Fe3MnCo2Ni6 (Pm)

Fe3MnCo2Ni6 was built from FePtNi2 (Pm; itself made from PtNi3 by substitution) by replacing 66.7% of the Pt by Co in an ordered pattern, then replacing Pt by Mn.

Method
VASP relaxed the cell in PBEsol, with PBE PAW potentials (Mn_pv, Fe, Co, Ni), a 500 eV cutoff, Gaussian smearing of 0.1 eV. That geometry also served for SCAN (VASP). A copy was also relaxed with the machine-learned potential PET-OMat-S.

Computing times, on virtual CPUs of a shared Intel Xeon server
Method | k-points | One run
PBEsol (VASP) | 7×9×4 | 3.6 min on 12 CPUs
SCAN (VASP) | 7×9×4 | 16 min on 12 CPUs
PET-OMat-S | n/a | under 1 s on 1 CPU
One run is the wall time to compute the 12-atom cell from scratch, at fixed geometry with those k-points, plus any analysis of its bands, orbitals and charges, which differs between methods.

The formation energy's elemental references include antiferromagnetic fcc Mn. The density of states is a broadened average over interpolated bands, and can be 20% or more from the value at the Fermi level itself. The spins were started parallel, and another order may lie lower.

Structure
The crystal is monoclinic (Pm). Its primitive cell in extended XYZ format, in Å:
12
Lattice="4.9668 0 -0.0029 0 3.4686 0 -2.4878 0 7.4997" pbc="T T T"
Fe 3.793 1.734 1.195
Fe 1.231 1.734 6.193
Fe -1.242 1.734 6.26
Ni -0.014 0 2.509
Ni 1.263 1.734 1.242
Ni 2.472 0 5.019
Ni -1.23 1.734 3.748
Ni 1.209 1.734 3.763
Ni 2.48 0 -0.001
Co 0.005 0 0.026
Co -0.022 0 4.992
Mn 2.451 0 2.538

Stability
At 0 K, PET-OMat-S finds no imaginary vibration in a supercell of 48 atoms.

Properties
Property | PBEsol | PET-OMat-S | SCAN
Formation energy (eV/atom) | −0.012 | −0.032 | n/a
Spin moment per atom (μB) | 1.47 | n/a | 1.62
Volume per atom (Å³) | 10.76 | 11.22 | n/a
Bulk modulus (GPa) | n/a | 170 | n/a
Density of states within 0.4 eV of E_F (states/eV per atom) | 1.11 | n/a | 0.69

It has no band gap in PBEsol, and the states at the Fermi level are mainly Ni d, Co d and Fe d. Local-orbital PBEsol in the program CP2K has no result, as it didn't converge within the allowed steps.